Relaxed structures: Co2Pd2Ni3

Films of Co2Pd2Ni3 with (100) faces were cut to different thicknesses. Each has the bulk's composition, and bare surfaces. Indices refer to the conventional cell of the ordered crystal (Imm2). The in-plane lattice was held at the bulk's, and all atoms relaxed.

Co2Pd2Ni3 (Imm2), spin-polarized, relaxed in r2SCAN:
{"group": "Imm2", "cell": {"a": 2.581, "b": 3.593, "c": 18.122}, "sites": [["Co", "2a", 0, 0, 0.7116], ["Co", "2a", 0, 0, 0.9936], ["Ni", "2a", 0, 0, 0.1463], ["Ni", "2a", 0, 0, 0.429], ["Ni", "2a", 0, 0, 0.8626], ["Pd", "2a", 0, 0, 0.2871], ["Pd", "2a", 0, 0, 0.5698]]}

The (100) surface of Co2Pd2Ni3 (Imm2), 3.9 Å film, spin-polarized, relaxed in PBEsol:
21
Lattice="3.5331 0 0 0 18.0594 0 0 0 15.5728" pbc="T T F"
Pd 1.767 3.836 6.463
Pd 1.767 16.802 6.456
Ni 1.767 1.28 6.65
Ni 1.767 6.362 6.626
Ni 1.767 11.506 6.619
Co 1.767 9.131 6.671
Co 1.767 14.28 6.673
Co 0 0.086 7.786
Ni 0 2.52 7.786
Co 0 5.165 7.786
Pd 0 7.72 7.786
Ni 0 10.324 7.786
Pd 0 12.877 7.786
Ni 0 15.511 7.786
Ni 1.767 1.28 8.923
Ni 1.767 6.362 8.946
Co 1.767 9.131 8.902
Co 1.767 14.28 8.9
Ni 1.767 11.506 8.953
Pd 1.767 3.836 9.11
Pd 1.767 16.802 9.117

The (100) surface of Co2Pd2Ni3 (Imm2), 5.1 Å film, spin-polarized, relaxed in r2SCAN:
28
Lattice="3.5933 0 0 0 18.1224 0 0 0 16.8593" pbc="T T F"
Pd 1.797 16.918 6.403
Ni 1.797 11.5 6.509
Pd 1.797 3.802 6.594
Ni 1.797 6.313 6.741
Co 1.797 9.147 6.687
Co 1.797 14.412 6.654
Ni 1.797 1.296 6.818
Pd 0 12.938 7.493
Pd 0 7.741 7.676
Ni 0 10.377 7.672
Ni 0 15.604 7.699
Co 0 0.068 7.77
Co 0 5.148 7.827
Ni 0 2.532 7.96
Ni 1.797 11.593 8.899
Co 1.797 14.209 9.033
Co 1.797 9.129 9.089
Ni 1.797 1.316 9.187
Ni 1.797 6.542 9.16
Pd 1.797 16.803 9.184
Pd 1.797 3.877 9.366
Ni 0 10.357 10.042
Ni 0 15.374 10.118
Co 0 0.085 10.172
Co 0 5.351 10.205
Pd 0 12.863 10.265
Ni 0 2.439 10.35
Pd 0 7.857 10.456

The (100) surface of Co2Pd2Ni3 (Imm2), 5.1 Å film, spin-polarized, relaxed in PBEsol:
28
Lattice="3.5331 0 0 0 18.0594 0 0 0 16.8593" pbc="T T F"
Pd 1.767 3.825 6.519
Pd 1.767 16.828 6.475
Ni 1.767 11.468 6.608
Ni 1.767 1.284 6.743
Ni 1.767 6.329 6.661
Co 1.767 9.134 6.714
Co 1.767 14.316 6.712
Pd 0 12.882 7.608
Pd 0 7.729 7.663
Ni 0 10.319 7.731
Ni 0 15.485 7.737
Co 0 0.089 7.783
Ni 0 2.522 7.833
Co 0 5.177 7.784
Ni 1.767 11.552 9.027
Ni 1.767 1.289 9.129
Ni 1.767 6.455 9.122
Co 1.767 9.118 9.076
Co 1.767 14.207 9.075
Pd 1.767 16.759 9.196
Pd 1.767 3.852 9.251
Co 0 0.104 10.146
Co 0 5.286 10.147
Ni 0 10.314 10.116
Ni 0 15.359 10.198
Ni 0 2.439 10.251
Pd 0 12.854 10.34
Pd 0 7.799 10.384

The (100) surface of Co2Pd2Ni3 (Imm2), 6.4 Å film, spin-polarized, relaxed in r2SCAN:
35
Lattice="3.5933 0 0 0 18.1224 0 0 0 18.1457" pbc="T T F"
Pd 1.797 16.885 6.433
Pd 1.797 3.818 6.455
Ni 1.797 1.264 6.717
Ni 1.797 6.337 6.683
Co 1.797 9.182 6.703
Ni 1.797 11.526 6.688
Co 1.797 14.349 6.666
Pd 0 7.762 7.659
Pd 0 12.943 7.672
Ni 0 15.519 7.749
Co 0 0.1 7.785
Ni 0 2.508 7.785
Co 0 5.194 7.794
Ni 0 10.366 7.785
Ni 1.797 1.325 9.073
Pd 1.797 3.864 9.073
Ni 1.797 6.426 9.073
Co 1.797 9.128 9.073
Ni 1.797 11.577 9.073
Co 1.797 14.329 9.073
Pd 1.797 16.865 9.073
Co 0 0.1 10.361
Ni 0 2.508 10.361
Co 0 5.194 10.352
Ni 0 10.366 10.361
Ni 0 15.519 10.397
Pd 0 7.762 10.487
Pd 0 12.943 10.474
Ni 1.797 1.264 11.429
Co 1.797 9.182 11.443
Ni 1.797 6.337 11.463
Ni 1.797 11.526 11.458
Co 1.797 14.349 11.48
Pd 1.797 3.818 11.691
Pd 1.797 16.885 11.712

The (100) surface of Co2Pd2Ni3 (Imm2), 6.4 Å film, spin-polarized, relaxed in PBEsol:
35
Lattice="3.5331 0 0 0 18.0594 0 0 0 18.1457" pbc="T T F"
Pd 1.767 3.832 6.472
Pd 1.767 16.803 6.46
Ni 1.767 1.271 6.718
Ni 1.767 6.349 6.666
Co 1.767 9.155 6.722
Ni 1.767 11.493 6.669
Co 1.767 14.272 6.707
Pd 0 7.747 7.688
Pd 0 12.885 7.69
Ni 0 15.457 7.746
Co 0 0.092 7.79
Ni 0 2.501 7.788
Co 0 5.193 7.791
Ni 0 10.319 7.799
Ni 1.767 1.284 9.073
Pd 1.767 3.852 9.073
Ni 1.767 6.413 9.073
Co 1.767 9.105 9.073
Ni 1.767 11.536 9.073
Co 1.767 14.259 9.073
Pd 1.767 16.789 9.073
Ni 0 10.319 10.347
Co 0 0.092 10.356
Ni 0 2.501 10.358
Co 0 5.193 10.354
Ni 0 15.457 10.4
Pd 0 7.747 10.458
Pd 0 12.885 10.456
Ni 1.767 1.271 11.428
Co 1.767 9.155 11.423
Co 1.767 14.272 11.438
Ni 1.767 6.349 11.48
Ni 1.767 11.493 11.476
Pd 1.767 3.832 11.674
Pd 1.767 16.803 11.686
